Relaxed structures: CaAg2In2

In CaAg2In2, one Ca atom in 6 was replaced by Na, Sc or Zr. All runs used one cell of 30 atoms, in which the atoms and the lattice relaxed.

CaAg2In2 (Fmmm), relaxed in PBEsol:
{"group": "Fmmm", "cell": {"a": 6.084, "b": 6.103, "c": 25.031}, "sites": [["Ag", "8e", 0.25, 0.25, 0], ["Ag", "8i", 0, 0, 0.1775], ["Ca", "8i", 0, 0, 0.3712], ["In", "8f", 0.25, 0.25, 0.25], ["In", "8i", 0, 0, 0.0705]]}

Na substituting for Ca in CaAg2In2 (Fmmm), 1 in 6, relaxed in PBEsol:
{"group": "Fmm2", "cell": {"a": 6.106, "b": 18.209, "c": 25.097}, "sites": [["Ag", "4a", 0, 0, 0.3217], ["Ag", "4a", 0, 0, 0.6775], ["Ag", "8b", 0.25, 0.25, 0.0017], ["Ag", "8c", 0, 0.1668, 0.1774], ["Ag", "8c", 0, 0.168, 0.8231], ["Ag", "16e", 0.2414, 0.086, 0.4987], ["Ca", "4a", 0, 0, 0.8718], ["Ca", "8c", 0, 0.1661, 0.3711], ["Ca", "8c", 0, 0.1676, 0.6284], ["In", "4a", 0, 0, 0.4286], ["In", "4a", 0, 0, 0.5706], ["In", "8b", 0.25, 0.25, 0.2497], ["In", "8c", 0, 0.1632, 0.0707], ["In", "8c", 0, 0.1682, 0.9299], ["In", "16e", 0.2487, 0.084, 0.7502], ["Na", "4a", 0, 0, 0.1304]]}

Sc substituting for Ca in CaAg2In2 (Fmmm), 1 in 6, relaxed in PBEsol:
{"group": "Fmm2", "cell": {"a": 6.022, "b": 18.039, "c": 25.219}, "sites": [["Ag", "4a", 0, 0, 0.3212], ["Ag", "4a", 0, 0, 0.6754], ["Ag", "8b", 0.25, 0.25, 0.0106], ["Ag", "8c", 0, 0.163, 0.177], ["Ag", "8c", 0, 0.1677, 0.8233], ["Ag", "16e", 0.2452, 0.084, 0.4953], ["Ca", "4a", 0, 0, 0.8728], ["Ca", "8c", 0, 0.1639, 0.3682], ["Ca", "8c", 0, 0.1702, 0.6273], ["In", "4a", 0, 0, 0.4261], ["In", "4a", 0, 0, 0.5698], ["In", "8b", 0.25, 0.25, 0.2481], ["In", "8c", 0, 0.1491, 0.0723], ["In", "8c", 0, 0.1773, 0.9309], ["In", "16e", 0.2476, 0.0827, 0.7496], ["Sc", "4a", 0, 0, 0.1396]]}

Zr substituting for Ca in CaAg2In2 (Fmmm), 1 in 6, relaxed in PBEsol:
{"group": "Fmm2", "cell": {"a": 6.002, "b": 17.993, "c": 25.218}, "sites": [["Ag", "4a", 0, 0, 0.321], ["Ag", "4a", 0, 0, 0.6747], ["Ag", "8b", 0.25, 0.25, 0.0124], ["Ag", "8c", 0, 0.1645, 0.1771], ["Ag", "8c", 0, 0.1664, 0.8233], ["Ag", "16e", 0.2444, 0.0841, 0.4948], ["Ca", "4a", 0, 0, 0.8727], ["Ca", "8c", 0, 0.1638, 0.3677], ["Ca", "8c", 0, 0.1705, 0.6275], ["In", "4a", 0, 0, 0.4255], ["In", "4a", 0, 0, 0.5699], ["In", "8b", 0.25, 0.25, 0.2488], ["In", "8c", 0, 0.1454, 0.0729], ["In", "8c", 0, 0.1783, 0.9312], ["In", "16e", 0.2487, 0.0823, 0.7486], ["Zr", "4a", 0, 0, 0.1405]]}
